Monoclinic W2MoGe2Si4 from first principles

The starting structure is that of WSi2 (I4/mmm), with 1/3 of the Si replaced by Ge and 1/3 of the W replaced by Mo in one ordered arrangement.

Method
Structure relaxed by PBE in the program GPAW. Relaxed separately: the machine-learned potential PET-OMAD-S.

Computing times, on virtual CPUs of a shared server
Method | k-points | One run
PBE (GPAW) | 9×9×9 | 3.6 min on 8 CPUs
r2SCAN+rVV10 (VASP) | 9×9×9 | not given
PET-OMAD-S | n/a | under 1 s on 1 CPU
One run is the wall time to compute the 9-atom cell from scratch, at fixed geometry with those k-points, plus any analysis of its bands, orbitals and charges, which differs between methods.

The density of states is a broadened average over interpolated bands, and can be 20% or more from the value at the Fermi level itself.

Structure
{"space_group": "Cm (No. 8)", "abc_angstrom": [12.657, 3.267, 8.006], "angles": [90, 129.2, 90], "sites": [["Si", "2a", 0.004, 0, 0.6696], ["Si", "2a", 0.3299, 0, 0.9951], ["Si", "2a", 0.6666, 0, 0.3247], ["Si", "2a", 0.6669, 0, 0.003], ["Ge", "2a", 0.9997, 0, 0.3346], ["Ge", "2a", 0.3329, 0, 0.6663], ["Mo", "2a", 0.3315, 0, 0.3315], ["W", "2a", 0.0017, 0, 0.0017], ["W", "2a", 0.6669, 0, 0.6735]]}

Properties
Property | PBE | PET-OMAD-S
Formation energy (eV/atom) | −0.239 | −0.348
Volume per atom (Å³) | 14.25 | 13.85
Bulk modulus (GPa) | n/a | 200
Density of states at E_F (states/eV per atom) | 0.13 | n/a

It has no band gap in PBE, and the states at the Fermi level are mainly W d and Mo d.

Stability
At 0 K, PET-OMAD-S finds no imaginary vibration in a supercell of 18 atoms.